Relaxed structures: BaFeO3

The amount of Co in BaFeO3 was varied, by putting it in place of one Fe atom in cells of 40 and 20 atoms. In each cell the atoms and the lattice relaxed.

BaFeO3 (Pm-3m), spin-polarized, relaxed in PBEsol:
{"group": "Pm-3m", "cell": {"a": 3.884}, "sites": [["Ba", "1a", 0, 0, 0], ["Fe", "1b", 0.5, 0.5, 0.5], ["O", "3c", 0, 0.5, 0.5]]}

Co substituting for Fe in BaFeO3 (Pm-3m), 12.5% Co, spin-polarized, relaxed in PBEsol:
{"group": "P4/mmm", "cell": {"a": 7.777, "c": 7.778}, "sites": [["Ba", "8r", 0.2496, 0.2496, 0.2496], ["Co", "1a", 0, 0, 0], ["Fe", "1b", 0, 0, 0.5], ["Fe", "1c", 0.5, 0.5, 0], ["Fe", "1d", 0.5, 0.5, 0.5], ["Fe", "2e", 0, 0.5, 0.5], ["Fe", "2f", 0, 0.5, 0], ["O", "2g", 0, 0, 0.2546], ["O", "2h", 0.5, 0.5, 0.2508], ["O", "4i", 0, 0.5, 0.2505], ["O", "4l", 0, 0.2548, 0], ["O", "4m", 0, 0.2505, 0.5], ["O", "4n", 0.2507, 0.5, 0], ["O", "4o", 0.2503, 0.5, 0.5]]}

Co substituting for Fe in BaFeO3 (Pm-3m), 25% Co, spin-polarized, relaxed in PBEsol:
{"group": "Im-3m", "cell": {"a": 7.759}, "sites": [["Ba", "8c", 0.25, 0.25, 0.25], ["Co", "2a", 0, 0, 0], ["Fe", "6b", 0, 0, 0.5], ["O", "12d", 0, 0.25, 0.5], ["O", "12e", 0, 0, 0.2547]]}
